Relaxed structures: Ni2Al

In Ni2Al, a fraction x of the Ni atoms was replaced by Pt. Every composition used one cell of 12 atoms with 8 of these sites, and the atoms and the lattice relaxed.

NiPtAl (Pnma), relaxed in PBEsol (VASP):
{"group": "Pnma", "cell": {"a": 5.156, "b": 3.903, "c": 7.687}, "sites": [["Al", "4c", 0.1671, 0.25, 0.1014], ["Ni", "4c", 0.0641, 0.25, 0.7712], ["Pt", "4c", 0.1667, 0.25, 0.4277]]}
